Pt6Cd3Ag (Pm)

This crystal was derived from Pt3Ag2 (R-3m) by replacing 75% of the Ag by Cd in an ordered pattern.

Method
We optimised the atoms and lattice with plane-wave PBEsol, keeping the symmetry. For comparison we relaxed it with the hybrid HSE06 and the machine-learned potential PET-MAD-S 1.6.

Computing times, on virtual CPUs of a shared AMD EPYC server
Method | k-points | One run
PBEsol | 11×7×3 | 2.1 min on 1 CPU
r2SCAN | 11×7×3 | 1.8 min on 1 CPU
HSE06 | 10×7×3 | 2.3 min on 8 CPUs
PET-MAD-S 1.6 | n/a | under 1 s on 1 CPU
One run is the wall time to compute the 10-atom cell from scratch, at fixed geometry with those k-points, plus any analysis of its bands, orbitals and charges, which differs between methods.

HSE06 tends to make a metal's bands too wide and its moments too large, so a GGA is often nearer to measurement. The density of states is a broadened average over interpolated bands, and can be 20% or more from the value at the Fermi level itself.

Structure
The crystal is monoclinic (Pm). Its primitive cell in POSCAR format:
Pt6Cd3Ag
1.0
1.4201 2.4597 0
4.2512 -2.4544 0.0065
1.403 -0.81 -11.5009
Cd Ag Pt
3 1 6
Direct
0 0.4016 0.7969
0.5 0.9011 0.7982
0 0.599 0.2024
0.5 0.0987 0.2024
0 0.003 0.9987
0.5 0.4997 0.9994
0.5 0.6986 0.4011
0 0.1979 0.4015
0.5 0.2998 0.5995
0 0.8005 0.5998

Properties
Formation energy (eV/atom): PBEsol gives −0.139, HSE06 gives −0.207, PET-MAD-S 1.6 gives −0.154
Volume per atom (Å³): PBEsol gives 16.04, HSE06 gives 16.40, PET-MAD-S 1.6 gives 16.50
Bulk modulus (GPa): PBEsol gives 197, PET-MAD-S 1.6 gives 157
Density of states within 0.4 eV of E_F (states/eV per atom): PBEsol gives 0.55, HSE06 gives 0.41
Shear modulus (GPa): PBEsol gives 57, PET-MAD-S 1.6 gives 47
Debye temperature from elasticity (K): PBEsol gives 246, PET-MAD-S 1.6 gives 224

It has no band gap in PBEsol, and the states at the Fermi level are mainly Pt d. It has none in HSE06 either.

Stability
At 0 K, PBEsol finds no imaginary vibration at the zone centre. Its PBEsol energy of mixing from Pt3Ag2 and Pt3Cd2 in the R-3m structure is −19 meV/atom.